Orthorhombic In2GaAsBi2 from first principles

In2GaAsBi2 was derived from In2GaAsSb2 (Imm2; itself made from InSb by substitution) by replacing Sb by Bi.

The geometry is from r2SCAN (our DFT code, 500 eV cutoff) under symmetry constraints. Values from PBEsol (our DFT code) follow a separate relaxation.

Computing times, on virtual CPUs of a shared AMD EPYC server
Method | k-points | One run
r2SCAN (our DFT code) | 9×9×9 | 3.8 min on 1 CPU
PBEsol (our DFT code) | 9×9×9 | 2.3 min on 1 CPU
r2SCAN+D3(BJ) (VASP) | 9×9×9 | not given
TASK (VASP) | 9×9×9 | not given
HSE06 (our DFT code) | 9×9×9 | 74 s on 16 CPUs
One run is the wall time to compute the 6-atom cell from scratch, at fixed geometry with those k-points, plus any analysis of its bands, orbitals and charges, which differs between methods.

For the thermal conductivity, force constants were fitted to randomly displaced supercells, with k-meshes of their own, for the phonons' Boltzmann equation with three-phonon, four-phonon and isotope scattering. The crystal is perfect, ordered and at its 0 K volume, and conduction and scattering by electrons are left out. With r2SCAN or PBEsol, half of about 90 measured crystals came within a fifth and nine in ten within a factor of 2, not counting the softest and most anharmonic, for which no value is given. Where a gap was too narrow for Born charges, long-range dipole forces are left out, which in tests changed a value by up to about 10%. A random alloy can conduct several times less than an ordered one, and tens of times less if its masses differ widely. A learned potential lacks long-range dipole forces, and is typically 10 to 25% from DFT.

Method | Formation energy (eV/atom) | Volume per atom (Å³) | Mean lattice thermal conductivity at 300 K (W/(m K)) | Bulk modulus (GPa)
r2SCAN | −0.127 | 32.69 | 4.5 | n/a
PBEsol | 0.001 | 32.25 | 3.1 | 43

It has no band gap in r2SCAN. It has none in HSE06 either.

At 0 K, r2SCAN finds no imaginary vibration at the zone centre.

The crystal is orthorhombic (Imm2). Its primitive cell in extended XYZ format, in Å:
6
Lattice="-4.4959 0 0 0 0 -6.4047 2.2479 -6.8122 -3.2024" pbc="T T T"
Ga -2.248 0 -3.044
As 0 0 -1.764
In 0 -2.066 -6.503
In -2.248 -4.747 -3.301
Bi -2.248 -2.18 -4.703
Bi 0 -4.632 -7.906